Computed properties of PtZnSeTe (P4/mmm)

PtZnSeTe was modelled from SnGeSeTe (P4/mmm; itself made from GeSe by substitution) by replacing Sn by Pt, then replacing Ge by Pb, then replacing Pb by Zn.

r2SCAN: meta-GGA DFT (our DFT code), gave the structure
PBEsol: plane-wave DFT (Quantum ESPRESSO), relaxed for itself
PET-OMAD-S: machine-learned potential, relaxed for itself
LDA: plane-wave DFT (GPAW), at the r2SCAN geometry

Computing times, on virtual CPUs of a shared Intel Xeon (Granite Rapids) server
Method | k-points | One run
r2SCAN (our DFT code) | 9×9×6 | 39 s on 1 CPU
r2SCAN (VASP) | 9×9×6 | not given
PBEsol (Quantum ESPRESSO) | 9×9×6 | not given
LDA (GPAW) | 9×9×6 | not given
SCAN (VASP) | 9×9×6 | not given
PET-OMAD-S | n/a | under 1 s on 1 CPU
One run is the wall time to compute the 4-atom cell from scratch, at fixed geometry with those k-points, plus any analysis of its bands, orbitals and charges, which differs between methods.

A machine-learned potential finds that this structure, once disturbed, distorts and gains at least 18 meV per atom. The Fermi velocity is from interpolated bands, which at times puts it 10 to 20% too low. The density of states is a broadened average over interpolated bands, and can be 20% or more from the value at the Fermi level itself.

Property | r2SCAN | PBEsol | PET-OMAD-S | LDA
Formation energy (eV/atom) | −0.280 | −0.200 | −0.192 | n/a
Volume per atom (Å³) | 20.34 | 19.90 | 20.02 | n/a
Bulk modulus (GPa) | n/a | n/a | 100 | n/a
Density of states at E_F (states/eV per atom) | 0.28 | 0.34 | n/a | 0.35
Mean Fermi velocity (10⁵ m/s) | 11.0 | 9.5 | n/a | 9.4

It has no band gap in r2SCAN.

At 0 K, PET-OMAD-S finds it unstable, with imaginary vibration at the zone centre (down to 52i cm⁻¹).

The crystal is tetragonal (P4/mmm). Its primitive cell in extended XYZ format, in Å:
4
Lattice="3.8619 0 0 0 3.8619 0 0 0 5.4564" pbc="T T T"
Zn 0 0 0
Se 1.931 1.931 0
Pt 1.931 1.931 2.728
Te 0 0 2.728